Relaxed structures: K2PtC6N6

In K2PtC6N6, one C atom in 18 was replaced by Al, Ge or As. All runs used one cell of 45 atoms, in which the atoms and the lattice relaxed.

K2PtC6N6 (P-31m), relaxed in HSE06:
{"group": "P-31m", "cell": {"a": 7.455, "c": 6.762}, "sites": [["C", "6k", 0, 0.2187, 0.6731], ["K", "2c", "1/3", "2/3", 0], ["N", "6k", 0, 0.3423, 0.7752], ["Pt", "1b", 0, 0, 0.5]]}

K2PtC6N6 (P-31m), relaxed in r2SCAN+D3(BJ):
{"group": "P-31m", "cell": {"a": 7.362, "c": 6.68}, "sites": [["C", "6k", 0, 0.2227, 0.674], ["K", "2c", "1/3", "2/3", 0], ["N", "6k", 0, 0.3499, 0.7752], ["Pt", "1b", 0, 0, 0.5]]}

Al substituting for C in K2PtC6N6 (P-31m), 1 in 18, spin-polarized, relaxed in HSE06:
45
Lattice="3.4077 -6.5391 7.0507 3.4077 6.5391 7.0507 -7.2585 0 7.2913" pbc="T T T"
Pt -0.013 0 3.903
C -1.916 0 4.828
C 0.699 -1.424 5.106
C 0.699 1.424 5.106
N -2.954 0 5.332
N 1.106 -2.255 5.796
N 1.106 2.255 5.796
K 3.367 -2.4 7.383
K 3.367 2.4 7.383
N -1.202 -2.285 8.54
N -1.202 2.285 8.54
N -4.403 0 8.579
N 2.332 -4.442 8.856
N 2.332 4.442 8.856
N 2.402 0 8.972
C -0.891 -1.441 9.257
C -0.891 1.441 9.257
C 2.767 -5.173 9.635
C 1.447 0 9.615
C 2.767 5.173 9.635
Al -5.034 0 10.202
Pt -0.326 0 10.535
C -2.237 0 11.187
N -3.388 0 11.284
C 5.239 0 11.683
C 0.319 -1.383 11.847
C 0.319 1.383 11.847
C -3.079 -5.085 12.006
C -3.079 5.085 12.006
N 4.337 0 12.399
N 0.739 -2.122 12.623
N 0.739 2.122 12.623
N -2.779 -4.22 12.704
N -2.779 4.22 12.704
K -0.285 -4.426 14.095
K -0.285 4.426 14.095
K 3.29 -2.039 14.211
K 3.29 2.039 14.211
N -1.417 -2.226 15.879
N -1.417 2.226 15.879
N 2.179 0 15.958
C -1.057 -1.421 16.619
C -1.057 1.421 16.619
C 1.306 0 16.709
Pt -0.352 0 17.848

Al substituting for C in K2PtC6N6 (P-31m), 1 in 18, spin-polarized, relaxed in PBEsol:
45
Lattice="3.3817 -6.4795 7.0056 3.3817 6.4795 7.0056 -7.1845 0 7.2356" pbc="T T T"
Pt -0.056 0 3.882
C -1.943 0 4.796
C 0.668 -1.417 5.077
C 0.668 1.417 5.077
N -2.995 0 5.297
N 1.093 -2.252 5.771
N 1.093 2.252 5.771
K 3.341 -2.371 7.331
K 3.341 2.371 7.331
N -1.198 -2.282 8.466
N -4.324 0 8.515
N -1.198 2.282 8.466
N 2.272 -4.379 8.779
N 2.272 4.379 8.779
N 2.426 0 8.859
C -0.872 -1.436 9.192
C -0.872 1.436 9.192
C 1.47 0 9.522
C 2.704 -5.118 9.57
C 2.704 5.118 9.57
Al -4.991 0 10.139
Pt -0.291 0 10.464
C -2.185 0 11.125
N -3.349 0 11.209
C 5.194 0 11.613
C 0.366 -1.379 11.769
C 0.366 1.379 11.769
C -3.031 -5.03 11.934
C -3.031 5.03 11.934
N 4.28 0 12.333
N -2.733 -4.157 12.643
N 0.792 -2.126 12.551
N 0.792 2.126 12.551
N -2.733 4.157 12.643
K -0.269 -4.369 14.008
K -0.269 4.369 14.008
K 3.276 -2.02 14.113
K 3.276 2.02 14.113
N -1.382 -2.233 15.752
N 2.214 0 15.836
N -1.382 2.233 15.752
C -1.022 -1.418 16.5
C -1.022 1.418 16.5
C 1.333 0 16.596
Pt -0.323 0 17.729

Al substituting for C in K2PtC6N6 (P-31m), 1 in 18, spin-polarized, relaxed in r2SCAN:
45
Lattice="3.3782 -6.516 7.0213 3.3782 6.516 7.0213 -7.1113 0 7.2201" pbc="T T T"
Pt -0.059 0 3.875
C -2 0 4.759
C 0.645 -1.421 5.087
C 0.645 1.421 5.087
N -3.066 0 5.214
N 1.071 -2.251 5.776
N 1.071 2.251 5.776
K 3.35 -2.342 7.328
K 3.35 2.342 7.328
N -1.163 -2.292 8.5
N -4.242 0 8.541
N -1.163 2.292 8.5
N 2.309 -4.396 8.783
N 2.309 4.396 8.783
N 2.465 0 8.892
C -0.841 -1.444 9.215
C -0.841 1.444 9.215
C 1.511 0 9.546
C 2.719 -5.141 9.569
C 2.719 5.141 9.569
Al -4.915 0 10.153
Pt -0.255 0 10.49
C -2.154 0 11.175
N -3.309 0 11.275
C 5.156 0 11.61
C 0.406 -1.39 11.794
C 0.406 1.39 11.794
C -2.975 -5.054 11.935
C -2.975 5.054 11.935
N 4.232 0 12.304
N -2.692 -4.172 12.627
N 0.832 -2.137 12.566
N 0.832 2.137 12.566
N -2.692 4.172 12.627
K -0.216 -4.402 14.006
K -0.216 4.402 14.006
K 3.305 -2.026 14.137
K 3.305 2.026 14.137
N -1.283 -2.243 15.752
N -1.283 2.243 15.752
N 2.305 0 15.883
C -0.943 -1.428 16.497
C -0.943 1.428 16.497
C 1.422 0 16.628
Pt -0.259 0 17.738

Al substituting for C in K2PtC6N6 (P-31m), 1 in 18, spin-polarized, relaxed in r2SCAN+D3(BJ):
45
Lattice="3.3628 -6.4513 7.0197 3.3628 6.4513 7.0197 -6.9789 0 7.1703" pbc="T T T"
Pt -0.088 0 3.858
C -2.039 0 4.715
C 0.619 -1.416 5.071
N -3.113 0 5.149
C 0.619 1.416 5.071
N 1.066 -2.236 5.757
N 1.066 2.236 5.757
K 3.351 -2.282 7.283
K 3.351 2.282 7.283
N -1.113 -2.289 8.507
N -4.104 0 8.531
N -1.113 2.289 8.507
N 2.314 -4.313 8.762
N 2.314 4.313 8.762
N 2.524 0 8.876
C -0.783 -1.443 9.219
C -0.783 1.443 9.219
C 2.699 -5.071 9.549
C 1.573 0 9.534
C 2.699 5.071 9.549
Al -4.801 0 10.13
Pt -0.185 0 10.488
C -2.074 0 11.189
N -3.23 0 11.297
C 5.104 0 11.588
C 0.484 -1.391 11.782
C 0.484 1.391 11.782
C -2.873 -4.985 11.879
C -2.873 4.985 11.879
N 4.168 0 12.266
N 0.912 -2.141 12.549
N 0.912 2.141 12.549
N -2.587 -4.096 12.559
N -2.587 4.096 12.559
K -0.142 -4.36 13.979
K -0.142 4.36 13.979
K 3.336 -2.004 14.119
K 3.336 2.004 14.119
N -1.184 -2.245 15.701
N -1.184 2.245 15.701
N 2.412 0 15.862
C -0.846 -1.428 16.446
C -0.846 1.428 16.446
C 1.519 0 16.595
Pt -0.169 0 17.687

Ge substituting for C in K2PtC6N6 (P-31m), 1 in 18, relaxed in HSE06:
45
Lattice="3.6677 -6.4347 6.8148 3.6677 6.4347 6.8148 -7.5985 0 6.9615" pbc="T T T"
Pt -0.168 0 3.544
C -1.893 0 4.591
C 0.619 -1.406 4.738
C 0.619 1.406 4.738
N -2.878 0 5.187
N 1.106 -2.195 5.422
N 1.106 2.195 5.422
K 3.664 -2.124 6.809
K 3.664 2.124 6.809
N -4.362 0 8.32
N 2.401 -4.228 8.384
N -1.341 -2.253 8.397
N 2.403 0 8.352
N -1.341 2.253 8.397
N 2.401 4.228 8.384
C 2.789 -5.023 9.121
C -0.927 -1.426 9.083
C 1.492 0 9.057
C -0.927 1.426 9.083
C 2.789 5.023 9.121
Ge -5.712 0 9.226
Pt -0.128 0 10.247
C 0.707 -1.403 11.415
C -1.752 0 11.438
C 5.737 0 11.408
C 0.707 1.403 11.415
C -3.107 -5.017 11.536
C -3.107 5.017 11.536
N 1.194 -2.18 12.11
N 4.838 0 12.128
N 1.194 2.18 12.11
N -2.675 -4.209 12.234
N -2.657 0 12.151
N -2.675 4.209 12.234
K -0.109 -4.231 13.639
K -0.109 4.231 13.639
K 3.572 -2.092 13.723
K 3.572 2.092 13.723
N -1.51 -2.215 15.314
N 2.292 0 15.287
N -1.51 2.215 15.314
C -1.055 -1.415 16.007
C 1.383 0 15.994
C -1.055 1.415 16.007
Pt -0.242 0 17.178

Ge substituting for C in K2PtC6N6 (P-31m), 1 in 18, relaxed in PBEsol:
45
Lattice="3.6264 -6.3714 6.7904 3.6264 6.3714 6.7904 -7.5032 0 6.9313" pbc="T T T"
Pt -0.166 0 3.536
C -1.89 0 4.576
C 0.618 -1.402 4.729
C 0.618 1.402 4.729
N -2.884 0 5.18
N 1.111 -2.197 5.421
N 1.111 2.197 5.421
K 3.621 -2.103 6.784
K 3.621 2.103 6.784
N 2.373 -4.163 8.334
N -1.346 -2.258 8.346
N -4.228 0 8.305
N 2.397 0 8.293
N -1.346 2.258 8.346
N 2.373 4.163 8.334
C -0.931 -1.423 9.04
C 1.48 0 9.009
C -0.931 1.423 9.04
C 2.76 -4.964 9.084
C 2.76 4.964 9.084
Ge -5.601 0 9.199
Pt -0.132 0 10.203
C 0.705 -1.398 11.368
C -1.749 0 11.395
C 5.66 0 11.374
C 0.705 1.398 11.368
C -3.055 -4.959 11.495
C -3.055 4.959 11.495
N 1.2 -2.18 12.072
N -2.661 0 12.118
N 4.755 0 12.104
N 1.2 2.18 12.072
N -2.618 -4.147 12.204
N -2.618 4.147 12.204
K -0.105 -4.178 13.585
K -0.105 4.178 13.585
K 3.541 -2.071 13.672
K 3.541 2.071 13.672
N -1.493 -2.222 15.24
N 2.302 0 15.208
N -1.493 2.222 15.24
C -1.039 -1.413 15.942
C 1.388 0 15.927
C -1.039 1.413 15.942
Pt -0.23 0 17.112

Ge substituting for C in K2PtC6N6 (P-31m), 1 in 18, relaxed in r2SCAN:
45
Lattice="3.6351 -6.408 6.7621 3.6351 6.408 6.7621 -7.5231 0 6.9033" pbc="T T T"
Pt -0.169 0 3.521
C -1.918 0 4.546
C 0.609 -1.41 4.722
C 0.609 1.41 4.722
N -2.923 0 5.119
N 1.1 -2.205 5.404
N 1.1 2.205 5.404
K 3.629 -2.11 6.754
K 3.629 2.11 6.754
N 2.387 -4.186 8.301
N -1.354 -2.273 8.322
N -4.216 0 8.316
N 2.405 0 8.265
N -1.354 2.273 8.322
N 2.387 4.186 8.301
C 2.769 -4.991 9.039
C -0.941 -1.433 9
C 1.486 0 8.966
C -0.941 1.433 9
C 2.769 4.991 9.039
Ge -5.603 0 9.178
Pt -0.137 0 10.159
C 0.707 -1.408 11.322
C 5.665 0 11.321
C 0.707 1.408 11.322
C -1.762 0 11.355
C -3.062 -4.987 11.453
C -3.062 4.987 11.453
N 1.205 -2.195 12.008
N 4.757 0 12.037
N 1.205 2.195 12.008
N -2.672 0 12.069
N -2.628 -4.173 12.151
N -2.628 4.173 12.151
K -0.104 -4.206 13.522
K -0.104 4.206 13.522
K 3.551 -2.078 13.619
K 3.551 2.078 13.619
N -1.486 -2.239 15.18
N 2.324 0 15.161
N -1.486 2.239 15.18
C -1.037 -1.424 15.867
C 1.405 0 15.863
C -1.037 1.424 15.867
Pt -0.229 0 17.04

Ge substituting for C in K2PtC6N6 (P-31m), 1 in 18, relaxed in r2SCAN+D3(BJ):
45
Lattice="3.5848 -6.3492 6.7661 3.5848 6.3492 6.7661 -7.4214 0 6.9088" pbc="T T T"
Pt -0.176 0 3.533
C -1.942 0 4.527
C 0.59 -1.41 4.738
C 0.59 1.41 4.738
N -2.959 0 5.077
N 1.082 -2.206 5.417
N 1.082 2.206 5.417
N 2.355 -4.123 8.313
N -1.35 -2.286 8.343
N -4.119 0 8.343
N 2.41 0 8.281
N -1.35 2.286 8.343
N 2.355 4.123 8.313
C -0.94 -1.437 9.011
C 1.486 0 8.975
C -0.94 1.437 9.011
C 2.727 -4.931 9.051
C 2.727 4.931 9.051
Ge -5.495 0 9.221
Pt -0.137 0 10.163
C 0.709 -1.41 11.318
C 5.557 0 11.31
C 0.709 1.41 11.318
C -1.761 0 11.356
C -3.017 -4.925 11.456
C -3.017 4.925 11.456
N 1.211 -2.2 11.995
N 4.642 0 12.016
N 1.211 2.2 11.995
N -2.585 -4.105 12.146
N -2.674 0 12.066
N -2.585 4.105 12.146
K -0.098 -4.165 13.518
K -0.098 4.165 13.518
K 3.506 -2.048 13.634
K 3.506 2.048 13.634
K -3.839 -2.087 13.667
K -3.839 2.087 13.667
N -1.466 -2.25 15.194
N 2.341 0 15.197
N -1.466 2.25 15.194
C -1.025 -1.428 15.877
C 1.415 0 15.888
C -1.025 1.428 15.877
Pt -0.227 0 17.048

As substituting for C in K2PtC6N6 (P-31m), 1 in 18, spin-polarized, relaxed in HSE06:
45
Lattice="3.7877 -6.4404 6.6545 3.7877 6.4404 6.6545 -7.6969 0 6.718" pbc="T T T"
Pt -0.22 0 3.382
C 0.754 -1.4 4.433
C 0.754 1.4 4.433
C -1.775 0 4.719
N 1.299 -2.19 5.072
N 1.299 2.19 5.072
N -2.684 0 5.429
K 3.747 -2.134 6.609
K 3.747 2.134 6.609
As -6.289 0 8.128
N 2.499 0 8.106
N 2.317 -4.172 8.23
N -1.308 -2.253 8.196
N -1.308 2.253 8.196
N 2.317 4.172 8.23
N -4.689 0 8.561
C 1.581 0 8.802
C 2.719 -5.001 8.925
C -0.858 -1.427 8.858
C -0.858 1.427 8.858
C 2.719 5.001 8.925
Pt -0.031 0 10
C 0.813 -1.409 11.15
C 0.813 1.409 11.15
C -3.009 -5.038 11.192
C -1.642 0 11.204
C 6.018 0 11.178
C -3.009 5.038 11.192
N 1.302 -2.201 11.827
N 1.302 2.201 11.827
N -2.528 -4.267 11.899
N -2.549 0 11.913
N 5.105 0 11.88
N -2.528 4.267 11.899
K 3.767 -2.16 13.275
K 3.767 2.16 13.275
K 0.039 -4.18 13.403
K 0.039 4.18 13.403
N 2.431 0 14.759
N -1.447 -2.195 14.877
N -1.447 2.195 14.877
C -0.94 -1.407 15.545
C 1.525 0 15.47
C -0.94 1.407 15.545
Pt -0.075 0 16.687

As substituting for C in K2PtC6N6 (P-31m), 1 in 18, spin-polarized, relaxed in PBEsol:
45
Lattice="3.7599 -6.3642 6.6082 3.7599 6.3642 6.6082 -7.6583 0 6.6815" pbc="T T T"
Pt -0.227 0 3.353
C 0.752 -1.393 4.396
C 0.752 1.393 4.396
C -1.769 0 4.681
N 1.307 -2.187 5.044
N 1.307 2.187 5.044
N -2.689 0 5.395
K 3.72 -2.109 6.57
K 3.72 2.109 6.57
K -3.734 -2.226 6.718
K -3.734 2.226 6.718
As -6.272 0 8.015
N 2.484 0 8.028
N 2.292 -4.088 8.148
N -1.326 -2.261 8.138
N -1.326 2.261 8.138
N 2.292 4.088 8.148
N -4.653 0 8.376
C 1.562 0 8.735
C 2.694 -4.927 8.849
C -0.87 -1.424 8.804
C -0.87 1.424 8.804
C 2.694 4.927 8.849
Pt -0.041 0 9.94
C 0.808 -1.406 11.083
C -1.643 0 11.149
C 5.97 0 11.118
C 0.808 1.406 11.083
C -2.997 -4.975 11.15
C -2.997 4.975 11.15
N 1.305 -2.206 11.765
N 5.05 0 11.829
N 1.305 2.206 11.765
N -2.512 -4.213 11.884
N -2.555 0 11.87
N -2.512 4.213 11.884
K 3.735 -2.137 13.186
K 3.735 2.137 13.186
N 2.415 0 14.647
N -1.471 -2.195 14.774
N -1.471 2.195 14.774
C -0.955 -1.401 15.45
C 1.505 0 15.371
C -0.955 1.401 15.45
Pt -0.09 0 16.591

As substituting for C in K2PtC6N6 (P-31m), 1 in 18, spin-polarized, relaxed in r2SCAN:
45
Lattice="3.7863 -6.3782 6.5757 3.7863 6.3782 6.5757 -7.6952 0 6.6391" pbc="T T T"
Pt -0.228 0 3.342
C 0.761 -1.404 4.378
C 0.761 1.404 4.378
C -1.783 0 4.689
N 1.323 -2.2 5.004
N 1.323 2.2 5.004
N -2.704 0 5.39
K 3.744 -2.126 6.529
K 3.744 2.126 6.529
As -6.275 0 8.006
N 2.492 0 7.971
N 2.294 -4.086 8.137
N -1.34 -2.27 8.102
N -1.34 2.27 8.102
N 2.294 4.086 8.137
N -4.68 0 8.464
C 1.57 0 8.667
C 2.698 -4.931 8.818
C -0.879 -1.433 8.751
C -0.879 1.433 8.751
C 2.698 4.931 8.818
Pt -0.036 0 9.881
C 0.826 -1.416 11.017
C 0.826 1.416 11.017
C -2.978 -4.972 11.055
C -1.639 0 11.102
C 6.042 0 11.083
C -2.978 4.972 11.055
N 1.328 -2.218 11.68
N 1.328 2.218 11.68
N -2.484 -4.198 11.759
N -2.546 0 11.819
N 5.132 0 11.797
N -2.484 4.198 11.759
K 3.769 -2.145 13.109
K 3.769 2.145 13.109
K 0.025 -4.134 13.259
K 0.025 4.134 13.259
N 2.426 0 14.524
N -1.488 -2.204 14.708
N -1.488 2.204 14.708
C 1.52 0 15.242
C -0.958 -1.411 15.36
C -0.958 1.411 15.36
Pt -0.066 0 16.485

As substituting for C in K2PtC6N6 (P-31m), 1 in 18, spin-polarized, relaxed in r2SCAN+D3(BJ):
45
Lattice="3.7827 -6.206 6.5558 3.7827 6.206 6.5558 -7.6935 0 6.6222" pbc="T T T"
Pt -0.219 0 3.33
C 0.805 -1.404 4.327
C 0.805 1.404 4.327
C -1.729 0 4.721
N 1.389 -2.202 4.929
N 1.389 2.202 4.929
N -2.635 0 5.441
K -0.019 -4.097 6.519
K 3.739 -2.091 6.498
K 3.739 2.091 6.498
K -0.019 4.097 6.519
As -6.317 0 7.945
N 2.419 0 7.858
N 2.235 -3.911 8.16
N -1.42 -2.28 8.153
N -1.42 2.28 8.153
N 2.235 3.911 8.16
N -4.721 0 8.407
C 1.518 0 8.58
C 2.665 -4.759 8.822
C -0.929 -1.436 8.769
C -0.929 1.436 8.769
C 2.665 4.759 8.822
Pt -0.038 0 9.853
C 0.871 -1.419 10.944
C 0.871 1.419 10.944
C -2.931 -4.801 10.978
C -2.931 4.801 10.978
C -1.592 0 11.132
C 6.091 0 11.122
N 1.4 -2.227 11.578
N 1.4 2.227 11.578
N -2.404 -4.029 11.658
N -2.404 4.029 11.658
N -2.481 0 11.87
N 5.215 0 11.874
K 0.011 -3.993 13.23
K 0.011 3.993 13.23
N 2.33 0 14.377
N -1.588 -2.205 14.736
N -1.588 2.205 14.736
C 1.449 0 15.124
C -1.026 -1.411 15.359
C -1.026 1.411 15.359
Pt -0.079 0 16.434
